Relaxed structures: Sn3N4

The crystal structure of Sn3N4 was changed from P31c to Fd-3m, I-43d or P63/m. The composition was held, and the atoms and the lattice relaxed within each structure's symmetry.

Sn3N4 (I-43d), relaxed in r2SCAN (VASP):
{"group": "I-43d", "cell": {"a": 7.473}, "sites": [["N", "16c", 0.0119, 0.4881, 0.5119], ["Sn", "12a", 0, 0.25, 0.375]]}
